Crystal record: TiWN (Cmmm)

TiWN was modelled from TiMoN (Cmmm; itself made from Ti2N by substitution) by replacing Mo by W.

Method
PBE: plane-wave DFT (VASP), gave the structure
PET-OMat-S: machine-learned potential, relaxed for itself

Computing times, on virtual CPUs of a shared server
Method | k-points | One run
PBE (VASP) | 7×7×12 | 2.6 min on 1 CPU
r2SCAN (VASP) | 7×7×12 | 4.2 min on 2 CPUs
PET-OMat-S | n/a | under 1 s on 1 CPU
One run is the wall time to compute the 6-atom cell from scratch, at fixed geometry with those k-points, plus any analysis of its bands, orbitals and charges, which differs between methods.

A machine-learned potential finds that this structure, once disturbed, distorts and gains at least 95 meV per atom. The density of states is a broadened average over interpolated bands, and can be 20% or more from the value at the Fermi level itself.

Structure
The crystal is orthorhombic (Cmmm). Its primitive cell in POSCAR format:
TiWN
1.0
3.6032 -3.4881 0
3.6032 3.4881 0
0 0 2.9531
N Ti W
2 2 2
Direct
0.5 0.5 0.5
0 0 0
0.2898 0.7102 0
0.7102 0.2898 0
0.7822 0.7822 0.5
0.2178 0.2178 0.5

Properties
Property | Method and value
Formation energy (eV/atom) | PBE gives −0.712, PET-OMat-S gives −0.726
Volume per atom (Å³) | PBE gives 12.37, PET-OMat-S gives 12.35
Density of states at E_F (states/eV per atom) | PBE gives 0.64

It has no band gap in PBE, and the states at the Fermi level are mainly W d and Ti d.

Stability
At 0 K, PET-OMat-S finds it unstable, with imaginary vibration at the zone centre (down to 118i cm⁻¹).